Relaxed structures: Nb2W2Ge3Si5

One point defect at a time was put into Nb2W2Ge3Si5: Ge vacancy (site 3 of 3); Nb vacancy (next to 2 Ge and 8 Si); Nb-on-W antisite (next to 6 Ge and 4 Si). The perfect cell has 24 atoms. Its lattice was held, and the atoms relaxed.

Nb2W2Ge3Si5 (Pmm2), relaxed in r2SCAN (VASP):
{"group": "Pmm2", "cell": {"a": 4.643, "b": 4.645, "c": 8.11}, "sites": [["Ge", "1b", 0, 0.5, 0.3347], ["Ge", "1c", 0.5, 0, 0.3315], ["Ge", "1c", 0.5, 0, 0.6705], ["Nb", "1a", 0, 0, 0.5024], ["Nb", "1c", 0.5, 0, 0.0003], ["Si", "1a", 0, 0, 0.1593], ["Si", "1a", 0, 0, 0.8366], ["Si", "1b", 0, 0.5, 0.6685], ["Si", "1d", 0.5, 0.5, 0.1588], ["Si", "1d", 0.5, 0.5, 0.8365], ["W", "1b", 0, 0.5, 0.9968], ["W", "1d", 0.5, 0.5, 0.504]]}

Nb2W2Ge3Si5 (Pmm2), relaxed in PBEsol (VASP):
{"group": "Pmm2", "cell": {"a": 4.622, "b": 4.623, "c": 8.109}, "sites": [["Ge", "1a", 0, 0, 0.3315], ["Ge", "1a", 0, 0, 0.6704], ["Ge", "1d", 0.5, 0.5, 0.3345], ["Nb", "1a", 0, 0, 0.0003], ["Nb", "1c", 0.5, 0, 0.5023], ["Si", "1b", 0, 0.5, 0.1595], ["Si", "1b", 0, 0.5, 0.8363], ["Si", "1c", 0.5, 0, 0.16], ["Si", "1c", 0.5, 0, 0.8361], ["Si", "1d", 0.5, 0.5, 0.6684], ["W", "1b", 0, 0.5, 0.5038], ["W", "1d", 0.5, 0.5, 0.9969]]}

A neutral Ge vacancy (site 3 of 3) in Nb2W2Ge3Si5 (Pmm2), 24-atom cell, relaxed in r2SCAN (VASP):
23
Lattice="-4.6445 4.6435 0 4.6445 4.6435 0 0 -4.6435 -8.1098" pbc="T T T"
Nb 0 0 -8.102
W -2.322 2.322 -8.085
Nb 0 4.643 -8.102
W 2.322 2.322 -8.03
Si 0.022 -2.322 -6.774
Si -2.322 0.022 -6.793
Si 2.322 -0.022 -6.793
Si -0.022 2.322 -6.774
Ge 0 0 -5.445
Si 2.322 2.322 -5.443
Ge 0 4.643 -5.445
Si -2.322 2.322 -5.336
W 2.322 0.086 -4.126
Nb -4.606 2.322 -4.05
Nb -0.038 2.322 -4.05
W 2.322 4.557 -4.126
Ge 0 0 -2.695
Ge 2.322 2.322 -2.69
Ge 0 4.643 -2.695
Si -2.322 4.557 -1.354
Si 2.322 4.73 -1.354
Si -0.003 2.322 -1.283
Si 0.003 6.965 -1.283

A neutral Ge vacancy (site 3 of 3) in Nb2W2Ge3Si5 (Pmm2), 24-atom cell, relaxed in PBEsol (VASP):
23
Lattice="-4.6226 4.6218 0 4.6226 4.6218 0 0 -4.6218 -8.109" pbc="T T T"
Nb 0 0 -8.101
W -2.311 2.311 -8.089
Nb 0 4.622 -8.101
W 2.311 2.311 -8.026
Si 0.024 -2.311 -6.772
Si -2.311 0.024 -6.79
Si 2.311 -0.024 -6.79
Si -0.024 2.311 -6.772
Ge 0 0 -5.441
Si 2.311 2.311 -5.431
Ge 0 4.622 -5.441
Si -2.311 2.311 -5.331
W 2.311 0.076 -4.117
Nb -4.591 2.311 -4.053
Nb -0.031 2.311 -4.053
W 2.311 4.546 -4.117
Ge 0 0 -2.695
Ge 2.311 2.311 -2.682
Ge 0 4.622 -2.695
Si -2.311 4.521 -1.363
Si 2.311 4.723 -1.363
Si -0.024 2.311 -1.296
Si 0.024 6.933 -1.296

A neutral Nb vacancy (next to 2 Ge and 8 Si) in Nb2W2Ge3Si5 (Pmm2), 24-atom cell, relaxed in r2SCAN (VASP):
23
Lattice="-4.6445 4.6435 0 4.6445 4.6435 0 0 -4.6435 -8.1098" pbc="T T T"
W -2.322 2.322 -8.088
W 2.322 2.322 -8.088
Si 0 -2.368 -6.813
Si -2.336 0 -6.806
Si 2.336 0 -6.806
Si 0 2.368 -6.813
Ge 0 0 -5.458
Ge 0 4.643 -5.461
Si -2.322 2.322 -5.438
Si 2.322 2.322 -5.438
Nb 0 -2.322 -4.078
W -2.321 0 -4.094
W 2.321 0 -4.094
Nb 0 2.322 -4.078
Ge 0 0 -2.669
Ge -2.322 2.322 -2.71
Ge 2.322 2.322 -2.71
Ge 0 4.643 -2.672
Si 0 2.252 -1.25
Si 0 7.035 -1.25
Si -2.364 4.643 -1.247
Si 2.364 4.643 -1.247
Nb 0 4.643 -0.008

A neutral Nb vacancy (next to 2 Ge and 8 Si) in Nb2W2Ge3Si5 (Pmm2), 24-atom cell, relaxed in PBEsol (VASP):
23
Lattice="-4.6226 4.6218 0 4.6226 4.6218 0 0 -4.6218 -8.109" pbc="T T T"
W -2.311 2.311 -8.088
W 2.311 2.311 -8.088
Si 0 -2.361 -6.81
Si -2.335 0 -6.806
Si 2.335 0 -6.806
Si 0 2.361 -6.81
Ge 0 0 -5.46
Ge 0 4.622 -5.453
Si -2.311 2.311 -5.436
Si 2.311 2.311 -5.436
Nb 0 -2.311 -4.076
W -2.31 0 -4.091
W 2.31 0 -4.091
Nb 0 2.311 -4.076
Ge 0 0 -2.678
Ge -2.311 2.311 -2.707
Ge 2.311 2.311 -2.707
Ge 0 4.622 -2.668
Si 0 2.238 -1.254
Si -2.36 4.622 -1.252
Si 2.36 4.622 -1.252
Si 0 7.006 -1.254
Nb 0 4.622 -0.008

A neutral Nb-on-W antisite (next to 6 Ge and 4 Si) in Nb2W2Ge3Si5 (Pmm2), 24-atom cell, relaxed in r2SCAN (VASP):
24
Lattice="-4.6445 4.6435 0 4.6445 4.6435 0 0 -4.6435 -8.1098" pbc="T T T"
W -2.322 2.322 -8.086
W 2.322 2.321 -8.086
Si 0 -2.322 -6.789
Si -2.322 0 -6.797
Si 2.322 0 -6.783
Si 0 2.322 -6.789
Ge 0.014 0 -5.448
Si -2.322 2.347 -5.437
Si 2.322 2.296 -5.437
Ge -0.014 4.643 -5.448
Nb 0 -2.322 -4.074
Nb -2.322 0 -4.075
W 2.322 0 -4.087
Nb 0 2.322 -4.074
Ge 0.019 0 -2.675
Ge -2.322 2.336 -2.702
Ge 2.322 2.307 -2.702
Ge -0.019 4.643 -2.675
Si 0 2.322 -1.289
Si -2.322 4.643 -1.293
Si 2.322 4.643 -1.28
Si 0 6.965 -1.289
Nb 0.001 0 -0.002
Nb -0.001 4.643 -0.002

A neutral Nb-on-W antisite (next to 6 Ge and 4 Si) in Nb2W2Ge3Si5 (Pmm2), 24-atom cell, relaxed in PBEsol (VASP):
24
Lattice="-4.6226 4.6218 0 4.6226 4.6218 0 0 -4.6218 -8.109" pbc="T T T"
W -2.311 2.311 -8.085
W 2.311 2.311 -8.085
Si 0 -2.311 -6.784
Si -2.311 0 -6.791
Si 2.311 0 -6.781
Si 0 2.311 -6.784
Ge 0.012 0 -5.446
Si -2.311 2.333 -5.434
Si 2.311 2.289 -5.434
Ge -0.012 4.622 -5.446
Nb 0 -2.311 -4.073
Nb -2.311 0 -4.074
W 2.311 0 -4.085
Nb 0 2.311 -4.073
Ge 0.017 0 -2.676
Ge -2.311 2.323 -2.701
Ge 2.311 2.299 -2.701
Ge -0.017 4.622 -2.676
Si 0 2.311 -1.295
Si -2.311 4.622 -1.296
Si 2.311 4.622 -1.287
Si 0 6.933 -1.295
Nb 0.001 0 -0.002
Nb -0.001 4.622 -0.002
